Relaxed structures: Sr2Mg2SiGe

The Si and Ge atoms of Sr2Mg2SiGe were arranged in different patterns on the sites that they share. All patterns used one cell of 24 atoms with 8 of these sites, and the atoms and the lattice relaxed.

Sr2Mg2SiGe (P4mm), relaxed in PBEsol:
{"group": "P4mm", "cell": {"a": 4.5, "c": 7.512}, "sites": [["Ge", "1a", 0, 0, 0.5623], ["Mg", "2c", 0, 0.5, 0.3386], ["Si", "1b", 0.5, 0.5, 0.1197], ["Sr", "1a", 0, 0, 0.9989], ["Sr", "1b", 0.5, 0.5, 0.6811]]}

Sr2Mg2SiGe (Pmma), relaxed in r2SCAN:
{"group": "Pmma", "cell": {"a": 6.427, "b": 6.427, "c": 7.553}, "sites": [["Ge", "2f", 0.25, 0.5, 0.2199], ["Mg", "4g", 0, 0.2488, 0], ["Si", "2e", 0.25, 0, 0.7838], ["Sr", "2e", 0.25, 0, 0.3411], ["Sr", "2f", 0.25, 0.5, 0.6602]]}

Sr2Mg2SiGe (Pmma), relaxed in PBEsol:
{"group": "Pmma", "cell": {"a": 6.364, "b": 6.365, "c": 7.513}, "sites": [["Ge", "2f", 0.25, 0.5, 0.2232], ["Mg", "4g", 0, 0.2486, 0], ["Si", "2e", 0.25, 0, 0.7806], ["Sr", "2e", 0.25, 0, 0.3421], ["Sr", "2f", 0.25, 0.5, 0.6599]]}

Sr2Mg2SiGe (Ima2), relaxed in PBEsol:
{"group": "Ima2", "cell": {"a": 9.001, "b": 9.001, "c": 15.026}, "sites": [["Ge", "4a", 0, 0, 0.8076], ["Ge", "4b", 0.25, 0.7499, 0.5309], ["Mg", "4b", 0.25, 0.0007, 0.9194], ["Mg", "4b", 0.25, 0.0007, 0.4192], ["Mg", "8c", 0.0007, 0.2495, 0.4193], ["Si", "4a", 0, 0, 0.3096], ["Si", "4b", 0.25, 0.2499, 0.029], ["Sr", "4a", 0, 0, 0.09], ["Sr", "4a", 0, 0, 0.5897], ["Sr", "4b", 0.25, 0.249, 0.2482], ["Sr", "4b", 0.25, 0.749, 0.7492]]}

Sr2Mg2SiGe (P21/m), relaxed in PBEsol:
{"group": "P2_1/m", "cell": {"a": 8.758, "b": 4.5, "c": 8.758, "beta": 118.16}, "sites": [["Ge", "2e", 0.4868, 0.25, 0.7635], ["Mg", "2e", 0.1244, 0.25, 0.6246], ["Mg", "2e", 0.3744, 0.75, 0.8747], ["Si", "2e", 0.0155, 0.75, 0.7348], ["Sr", "2e", 0.2033, 0.25, 0.0447], ["Sr", "2e", 0.2944, 0.75, 0.4536]]}
